Re3SnS6Se2 (Pm)

This crystal was built from W3SnS6Se2 (Pm; itself made from WS2 by substitution) by replacing W by Re.

Method
PBE+D3(BJ): plane-wave DFT (VASP), gave the structure
r2SCAN+rVV10: meta-GGA DFT (VASP), at the PBE+D3(BJ) geometry

Computing times, on virtual CPUs of a shared server
Method | k-points | One run
PBE+D3(BJ) (VASP) | 6×11×3 | 6.6 min on 2 CPUs
r2SCAN+rVV10 (VASP) | 6×11×3 | 6.1 min on 6 CPUs
One run is the wall time to compute the 12-atom cell from scratch, at fixed geometry with those k-points, plus any analysis of its bands, orbitals and charges, which differs between methods.

The density of states is a broadened average over interpolated bands, and can be 20% or more from the value at the Fermi level itself. The formation energy's elemental references include the S8 molecule.

Structure
The crystal is monoclinic, Pm (No. 6), with a = 6.087 Å, b = 3.180 Å, c = 11.850 Å, β = 90.8°. Its sites are S 1b (0.162, 1/2, 0.3804), 1b (0.873, 1/2, 0.8806), 1b (0.155, 1/2, 0.1175), 1b (0.871, 1/2, 0.6089), 1a (0.644, 0, 0.1391), 1a (0.319, 0, 0.6220); Se 1a (0.648, 0, 0.3766), 1a (0.328, 0, 0.8863); Sn 1a (0.679, 0, 0.7436); Re 1b (0.164, 1/2, 0.7467), 1b (0.863, 1/2, 0.2490), 1a (0.295, 0, 0.2493).

Properties
Property | Method and value
Formation energy (eV/atom) | PBE+D3(BJ) gives −0.303
Volume per atom (Å³) | PBE+D3(BJ) gives 19.12
Density of states within 0.4 eV of E_F (states/eV per atom) | PBE+D3(BJ) gives 0.31, r2SCAN+rVV10 gives 0.25

It has no band gap in PBE+D3(BJ), and the states at the Fermi level are mainly Re d and S p.